Relaxed structures: BaNi

In BaNi, every Ba atom was replaced by Ca or Sr. Each began in the structure of BaNi, and the atoms and the lattice relaxed within its symmetry.

CaNi (P63/mmc), relaxed in r2SCAN:
{"group": "P6_3/mmc", "cell": {"a": 4.677, "c": 4.575}, "sites": [["Ca", "2c", "1/3", "2/3", 0.25], ["Ni", "2a", 0, 0, 0]]}

CaNi (P63/mmc), relaxed in PBEsol:
{"group": "P6_3/mmc", "cell": {"a": 4.602, "c": 4.595}, "sites": [["Ca", "2c", "1/3", "2/3", 0.25], ["Ni", "2a", 0, 0, 0]]}

CaNi (P63/mmc), relaxed in HSE03:
{"group": "P6_3/mmc", "cell": {"a": 4.631, "c": 4.727}, "sites": [["Ca", "2c", "1/3", "2/3", 0.25], ["Ni", "2a", 0, 0, 0]]}

CaNi (P63/mmc), relaxed in HSE06:
{"group": "P6_3/mmc", "cell": {"a": 4.627, "c": 4.728}, "sites": [["Ca", "2c", "1/3", "2/3", 0.25], ["Ni", "2a", 0, 0, 0]]}

SrNi (P63/mmc), relaxed in PBEsol:
{"group": "P6_3/mmc", "cell": {"a": 4.885, "c": 4.648}, "sites": [["Ni", "2a", 0, 0, 0], ["Sr", "2c", "1/3", "2/3", 0.25]]}

SrNi (P63/mmc), relaxed in HSE03:
{"group": "P6_3/mmc", "cell": {"a": 4.922, "c": 4.8}, "sites": [["Ni", "2a", 0, 0, 0], ["Sr", "2c", "1/3", "2/3", 0.25]]}

SrNi (P63/mmc), relaxed in HSE06:
{"group": "P6_3/mmc", "cell": {"a": 4.917, "c": 4.803}, "sites": [["Ni", "2a", 0, 0, 0], ["Sr", "2c", "1/3", "2/3", 0.25]]}

SrNi (P63/mmc), held on the lattice of BaNi, spin-polarized, relaxed in r2SCAN:
{"group": "P6_3/mmc", "cell": {"a": 5.158, "c": 4.704}, "sites": [["Ni", "2a", 0, 0, 0], ["Sr", "2c", "1/3", "2/3", 0.25]]}

SrNi (P63/mmc), held on the lattice of BaNi, spin-polarized, relaxed in PBEsol (doubtful):
{"group": "P6_3/mmc", "cell": {"a": 5.035, "c": 4.689}, "sites": [["Ni", "2a", 0, 0, 0], ["Sr", "2c", "1/3", "2/3", 0.25]]}

SrNi (P63/mmc), held on the lattice of BaNi, spin-polarized, relaxed in HSE03:
{"group": "P6_3/mmc", "cell": {"a": 5.094, "c": 4.881}, "sites": [["Ni", "2a", 0, 0, 0], ["Sr", "2c", "1/3", "2/3", 0.25]]}

SrNi (P63/mmc), held on the lattice of BaNi, spin-polarized, relaxed in HSE06:
{"group": "P6_3/mmc", "cell": {"a": 5.088, "c": 4.887}, "sites": [["Ni", "2a", 0, 0, 0], ["Sr", "2c", "1/3", "2/3", 0.25]]}
